Relaxed structures: In2O3

Films of In2O3 with (0001) faces were cut to different thicknesses. Each has the bulk's composition, and bare surfaces. The in-plane lattice was held at the bulk's, and all atoms relaxed.

The (0001) surface of In2O3 (R-3c), 4.9 Å film, relaxed in PBE (Quantum ESPRESSO):
10
Lattice="5.5628 0 0 -2.7814 4.8175 0 0 0 17.2193" pbc="T T F"
In 0 3.212 7.02
O 3.772 0.109 7.371
O 0.99 1.497 7.371
O 3.582 3.212 7.371
In 0 0 8.61
In 2.781 1.606 8.61
O 1.791 0.109 9.848
O 4.573 1.497 9.848
O 1.98 3.212 9.848
In 0 3.212 10.199

The (0001) surface of In2O3 (R-3c), 7.4 Å film, relaxed in PBE (Quantum ESPRESSO):
15
Lattice="5.5628 0 0 -2.7814 4.8175 0 0 0 19.6804" pbc="T T F"
O 3.71 0.168 7.363
O 1.072 1.52 7.363
O 3.562 3.129 7.363
In 0 3.212 7.369
In 0 0 8.335
In 2.781 1.606 8.709
O 1.747 0 9.84
O -0.873 1.513 9.84
O 1.908 3.305 9.84
In 0 3.212 10.972
In 0 0 11.345
In 2.781 1.606 12.312
O 0.78 1.689 12.318
O -1.709 3.297 12.318
O 0.929 4.649 12.318

The (0001) surface of In2O3 (R-3c), 9.8 Å film, relaxed in PBE (Quantum ESPRESSO):
20
Lattice="5.5628 0 0 -2.7814 4.8175 0 0 0 22.1415" pbc="T T F"
In 0 3.212 7.287
O 3.686 0.181 7.35
O 1.095 1.535 7.35
O 3.563 3.101 7.35
In 0 0 8.271
In 2.781 1.606 8.768
O -0.828 1.485 9.8
O 1.909 3.358 9.8
O -1.081 4.792 9.8
In 0 3.212 10.809
In 0 0 11.333
O 0.828 1.726 12.341
O -1.7 3.238 12.341
O 0.873 4.671 12.341
In 2.781 1.606 13.373
In 0 3.212 13.871
O 1.999 0.11 14.791
O 4.468 1.676 14.791
O 1.877 3.031 14.791
In 0 0 14.854

The (0001) surface of In2O3 (R-3c), 12.3 Å film, relaxed in PBE (Quantum ESPRESSO):
25
Lattice="5.5628 0 0 -2.7814 4.8175 0 0 0 24.6026" pbc="T T F"
In 0 3.212 7.239
O 3.692 0.175 7.35
O 1.087 1.533 7.35
O 3.565 3.11 7.35
In 0 0 8.303
In 2.781 1.606 8.758
O -0.843 1.465 9.814
O 1.934 3.355 9.814
O -1.091 4.815 9.814
In 0 3.212 10.75
In 0 0 11.403
O 0.83 1.774 12.301
O -1.661 3.212 12.301
O 0.83 4.65 12.301
In 2.781 1.606 13.2
In 0 3.212 13.853
O 1.938 0.141 14.789
O 4.472 1.608 14.789
O 1.934 3.069 14.789
In 0 0 15.844
In 2.781 1.606 16.3
O 3.868 0.073 17.252
O 0.91 1.431 17.252
O 3.565 3.314 17.252
In 0 3.212 17.363
